Relaxed structures: K3Ag3As2

In K3Ag3As2, every As atom was replaced by P or Bi. Each began in the structure of K3Ag3As2, and the atoms and the lattice relaxed within its symmetry.

K3Ag3As2 (R-3m), relaxed in r2SCAN-L (VASP):
{"group": "R-3m", "cell": {"a": 5.987, "c": 21.508}, "sites": [["Ag", "9d", 0, 0.5, 0.5], ["As", "6c", 0, 0, 0.2557], ["K", "3a", 0, 0, 0], ["K", "6c", 0, 0, 0.4084]]}

K3Ag3As2 (R-3m), relaxed in r2SCAN+D3(BJ) (our DFT code):
{"group": "R-3m", "cell": {"a": 5.897, "c": 21.27}, "sites": [["Ag", "9d", 0, 0.5, 0.5], ["As", "6c", 0, 0, 0.256], ["K", "3a", 0, 0, 0], ["K", "6c", 0, 0, 0.4087]]}

K3Ag3As2 (R-3m), relaxed in LDA (SIESTA):
{"group": "R-3m", "cell": {"a": 5.792, "c": 20.9}, "sites": [["Ag", "9d", 0, 0.5, 0.5], ["As", "6c", 0, 0, 0.2583], ["K", "3a", 0, 0, 0], ["K", "6c", 0, 0, 0.4104]]}

K3Ag3P2 (R-3m), relaxed in PBEsol (our DFT code):
{"group": "R-3m", "cell": {"a": 5.885, "c": 20.515}, "sites": [["Ag", "9d", 0, 0.5, 0.5], ["K", "3a", 0, 0, 0], ["K", "6c", 0, 0, 0.4069], ["P", "6c", 0, 0, 0.2515]]}

K3Ag3P2 (R-3m), relaxed in r2SCAN-L (VASP):
{"group": "R-3m", "cell": {"a": 5.942, "c": 20.794}, "sites": [["Ag", "9d", 0, 0.5, 0.5], ["K", "3a", 0, 0, 0], ["K", "6c", 0, 0, 0.4063], ["P", "6c", 0, 0, 0.2524]]}

K3Ag3P2 (R-3m), relaxed in LDA (SIESTA):
{"group": "R-3m", "cell": {"a": 5.765, "c": 20.26}, "sites": [["Ag", "9d", 0, 0.5, 0.5], ["K", "3a", 0, 0, 0], ["K", "6c", 0, 0, 0.4082], ["P", "6c", 0, 0, 0.2545]]}

K3Ag3Bi2 (R-3m), relaxed in PBEsol (our DFT code):
{"group": "R-3m", "cell": {"a": 6.121, "c": 22.809}, "sites": [["Ag", "9d", 0, 0.5, 0.5], ["Bi", "6c", 0, 0, 0.2612], ["K", "3a", 0, 0, 0], ["K", "6c", 0, 0, 0.4168]]}

K3Ag3Bi2 (R-3m), relaxed in r2SCAN-L (VASP):
{"group": "R-3m", "cell": {"a": 6.2, "c": 23.249}, "sites": [["Ag", "9d", 0, 0.5, 0.5], ["Bi", "6c", 0, 0, 0.2612], ["K", "3a", 0, 0, 0], ["K", "6c", 0, 0, 0.4156]]}

K3Ag3Bi2 (R-3m), relaxed in r2SCAN+D3(BJ) (our DFT code):
{"group": "R-3m", "cell": {"a": 6.115, "c": 22.886}, "sites": [["Ag", "9d", 0, 0.5, 0.5], ["Bi", "6c", 0, 0, 0.2619], ["K", "3a", 0, 0, 0], ["K", "6c", 0, 0, 0.4161]]}

K3Ag3Bi2 (R-3m), relaxed in LDA (SIESTA):
{"group": "R-3m", "cell": {"a": 5.963, "c": 22.438}, "sites": [["Ag", "9d", 0, 0.5, 0.5], ["Bi", "6c", 0, 0, 0.265], ["K", "3a", 0, 0, 0], ["K", "6c", 0, 0, 0.4182]]}

K3Ag3P2 (R-3m), held on the lattice of K3Ag3As2, relaxed in r2SCAN (our DFT code):
{"group": "R-3m", "cell": {"a": 5.972, "c": 21.461}, "sites": [["Ag", "9d", 0, 0.5, 0.5], ["K", "3a", 0, 0, 0], ["K", "6c", 0, 0, 0.406], ["P", "6c", 0, 0, 0.2491]]}

K3Ag3P2 (R-3m), held on the lattice of K3Ag3As2, relaxed in PBEsol (our DFT code):
{"group": "R-3m", "cell": {"a": 5.923, "c": 21.157}, "sites": [["Ag", "9d", 0, 0.5, 0.5], ["K", "3a", 0, 0, 0], ["K", "6c", 0, 0, 0.4065], ["P", "6c", 0, 0, 0.2492]]}

K3Ag3P2 (R-3m), held on the lattice of K3Ag3As2, relaxed in r2SCAN-L (VASP):
{"group": "R-3m", "cell": {"a": 5.987, "c": 21.507}, "sites": [["Ag", "9d", 0, 0.5, 0.5], ["K", "3a", 0, 0, 0], ["K", "6c", 0, 0, 0.4057], ["P", "6c", 0, 0, 0.25]]}

K3Ag3P2 (R-3m), held on the lattice of K3Ag3As2, relaxed in LDA (SIESTA):
{"group": "R-3m", "cell": {"a": 5.792, "c": 20.901}, "sites": [["Ag", "9d", 0, 0.5, 0.5], ["K", "3a", 0, 0, 0], ["K", "6c", 0, 0, 0.4072], ["P", "6c", 0, 0, 0.2524]]}
